Crystal record: ZnAl2ZrN4 (Pm)

This crystal was built from ZnAl2SnN4 (Pm; itself made from InGaN2 by substitution) by replacing Sn by Zr.

Method
We optimised the atoms and lattice with plane-wave PBEsol in Quantum ESPRESSO, keeping the symmetry. We then ran G0W0@PBE (VASP) and r2SCAN (VASP) on the result. For comparison we relaxed it with the machine-learned potential PET-OMat-S.

Computing times, on virtual CPUs of a shared server
Method | k-points | One run
PBEsol (Quantum ESPRESSO) | 5×8×5 | 3.1 min on 2 CPUs
r2SCAN (VASP) | 5×8×5 | not given
HSE06@PBE (GPAW) | 3×5×3 | not given
G0W0@PBE (VASP) | 2×4×2 | not given
PET-OMat-S | n/a | under 1 s on 1 CPU
One run is the wall time to compute the 8-atom cell from scratch, at fixed geometry with those k-points, plus any analysis of its bands, orbitals and charges, which differs between methods.

The G0W0@PBE gap is rough, as its k-mesh is coarse.

Structure
data_ZnAl2ZrN4
_symmetry_space_group_name_H-M 'Pm'
_symmetry_Int_Tables_number 6
_cell_length_a 5.299
_cell_length_b 3.278
_cell_length_c 5.499
_cell_angle_alpha 90
_cell_angle_beta 90.49
_cell_angle_gamma 90
loop_
_atom_site_label
_atom_site_fract_x
_atom_site_fract_y
_atom_site_fract_z
N1 0.8597 0.5 0.1605
N2 0.3949 0 0.0009
N3 0.8546 0 0.6701
N4 0.3991 0.5 0.4992
Al1 0.5038 0.5 0.1539
Al2 0.4989 0 0.6735
Zn1 0.0109 0 0.0096
Zr1 0.9949 0.5 0.4989

Zr has 4 N at 1.99 to 2.14 Å; Al has 4 N at 1.88 to 1.98 Å; Zn has 4 N at 2.01 to 2.04 Å.

Properties
Band gap (eV): PBEsol gives 2.43, G0W0@PBE gives 3.54, r2SCAN gives 2.93
Formation energy (eV/atom): PBEsol gives −1.148, PET-OMat-S gives −1.107
Volume per atom (Å³): PBEsol gives 11.94, PET-OMat-S gives 12.26
Bulk modulus (GPa): PET-OMat-S gives 158
Harmonic-mean electron mass (m_e): PBEsol gives 0.347, r2SCAN gives 0.364

Stability
At 0 K, PET-OMat-S finds no imaginary vibration in a supercell of 32 atoms.